Hexagonal MgZnIn from first principles

The starting structure is a calculated one from the Alexandria database (agm003159666).

Structure relaxed by r2SCAN in our DFT code. Relaxed separately: PBEsol (our DFT code) and the machine-learned potential PET-OMat-S.

Computing times, on virtual CPUs of a shared AMD EPYC server
Method | k-points | One run
r2SCAN (our DFT code) | 10×10×12 | 33 s on 1 CPU
r2SCAN (VASP) | 10×10×12 | not given
PBEsol (our DFT code) | 10×10×12 | 18 s on 1 CPU
r2SCAN+SOC (our DFT code) | 10×10×12 | 42 s on 1 CPU
mTASK (VASP) | 10×10×12 | not given
HSE06 (our DFT code) | 10×10×11 | 34 s on 6 CPUs
PET-OMat-S | n/a | under 1 s on 1 CPU
One run is the wall time to compute the 3-atom cell from scratch, at fixed geometry with those k-points, plus any analysis of its bands, orbitals and charges, which differs between methods.

The Fermi velocity is from interpolated bands, which at times puts it 10 to 20% too low. The density of states is a broadened average over interpolated bands, and can be 20% or more from the value at the Fermi level itself.

Formation energy (eV/atom): r2SCAN gives −0.027, PBEsol gives −0.017, PET-OMat-S gives −0.030
Volume per atom (Å³): r2SCAN gives 20.45, PBEsol gives 20.20, PET-OMat-S gives 21.18
Bulk modulus (GPa): PBEsol gives 51, PET-OMat-S gives 50
Density of states at E_F (states/eV per atom): r2SCAN gives 0.33, PBEsol gives 0.36
Shear modulus (GPa): PBEsol gives 7, PET-OMat-S gives 8
Debye temperature from elasticity (K): PBEsol gives 136, PET-OMat-S gives 153
Highest phonon at Γ (cm⁻¹): PBEsol gives 182, PET-OMat-S gives 170
Mean Fermi velocity (10⁵ m/s): r2SCAN gives 12.5, PBEsol gives 12.1

It has no band gap in r2SCAN. It has none in HSE06 either.

At 0 K, PBEsol finds no imaginary vibration at the zone centre.

The crystal is hexagonal, P-6m2 (No. 187), with a = 4.606 Å, c = 3.340 Å. Its sites are Mg 1a (0, 0, 0); Zn 1d (1/3, 2/3, 1/2); In 1f (2/3, 1/3, 1/2).